Pb4S3Se (Imm2)

The starting structure is that of PbS (Cmcm), with 1/4 of the S replaced by Se in one ordered arrangement.

Method
We optimised the atoms and lattice with plane-wave rev-vdW-DF2 in VASP, keeping the symmetry. We then ran the hybrid PBE0@PBE (GPAW) on the result.

Computing times, on virtual CPUs of a shared server
Method | k-points | One run
rev-vdW-DF2 (VASP) | 7×7×7 | not given
PBE0@PBE (GPAW) | 4×4×4 | 7.1 min on 6 CPUs
One run is the wall time to compute the 8-atom cell from scratch, at fixed geometry with those k-points, plus any analysis of its bands, orbitals and charges, which differs between methods.

A machine-learned potential finds that this structure, once disturbed, distorts and gains at least 35 meV per atom. The PBE0@PBE k-mesh misses a band edge, which was reached by a step of 0.34 eV along the rev-vdW-DF2 bands. Spin-orbit coupling is left out of the properties listed below, though the crystal holds Pb. The formation energy's elemental references include the S8 molecule.

Structure
The crystal is orthorhombic (Imm2). Its primitive cell in extended XYZ format, in Å:
8
Lattice="4.173 0 0 -2.0865 4.3355 5.8957 2.0865 -4.3355 5.8957" pbc="T T T"
S 4.173 -2.17 4.239
S 2.086 0 1.694
S 0 2.17 4.239
Se 0 0 7.447
Pb 2.086 2.25 7.424
Pb 2.086 0 4.424
Pb 2.086 -2.25 7.424
Pb 0 0 10.276

Properties
Method | Band gap (eV) | Formation energy (eV/atom) | Volume per atom (Å³)
rev-vdW-DF2 | 0.94 | −0.599 | 26.67
PBE0@PBE | 2.00 | n/a | n/a

In rev-vdW-DF2 the gap is nearly direct; the valence edge is mainly S p, Pb s and Se p; the conduction edge is mainly Pb p.